Crystal record: Ir6SnGe (P4/nbm)

This crystal was derived from Ir3Ge (I4/mcm) by replacing 50% of the Ge by Sn in an ordered pattern, then rearranging the Sn and Ge atoms into a pattern of space group P4/nbm.

Method
Structure relaxed by r2SCAN in the program VASP. Also run on that structure: LDA (VASP). Relaxed separately: PBEsol (GPAW) and the machine-learned potential SevenNet-l3i5.

Computing times, on virtual CPUs of a shared Intel Xeon server
Method | k-points | One run
r2SCAN (VASP) | 6×6×4 | not given
r2SCAN (GPAW) | 6×6×4 | 4.6 min on 8 CPUs
PBEsol (GPAW) | 6×6×4 | 2.2 min on 8 CPUs
LDA (VASP) | 6×6×4 | not given
MS1 (VASP) | 6×6×4 | not given
SevenNet-l3i5 | n/a | 1.2 s on 1 CPU
One run is the wall time to compute the 16-atom cell from scratch, at fixed geometry with those k-points, plus any analysis of its bands, orbitals and charges, which differs between methods.

The density of states is a broadened average over interpolated bands, and can be 20% or more from the value at the Fermi level itself. The k-mesh alone can make changes of about 3% in the density of states, so its trend here is hardly resolved.

Structure
The crystal is tetragonal (P4/nbm). Its primitive cell in POSCAR format:
Ir6SnGe
1.0
-5.3512 0 0
0 5.3512 0
0 0 -8.4099
Sn Ge Ir
2 2 12
Direct
0 0.5 0.75
0.5 0 0.75
0.5 0 0.25
0 0.5 0.25
0 0 0.75
0.5 0.5 0.25
0 0 0.25
0.5 0.5 0.75
0.3082 0.1918 0.4879
0.8082 0.6918 0.0121
0.1918 0.3082 0.0121
0.6918 0.8082 0.4879
0.6918 0.1918 0.0121
0.1918 0.6918 0.4879
0.8082 0.3082 0.4879
0.3082 0.8082 0.0121

Stability
At 0 K, SevenNet-l3i5 finds a vibration that is very soft or unstable.

Properties
Method | Formation energy (eV/atom) | Volume per atom (Å³) | Bulk modulus (GPa) | Density of states within 0.4 eV of E_F (states/eV per atom)
r2SCAN | −0.012 | 15.05 | n/a | 0.62
PBEsol | −0.007 | 14.79 | n/a | 0.67
SevenNet-l3i5 | −0.034 | 15.27 | 301 | n/a
LDA | n/a | n/a | n/a | 0.70

It has no band gap in r2SCAN, and the states at the Fermi level are mainly Ir d.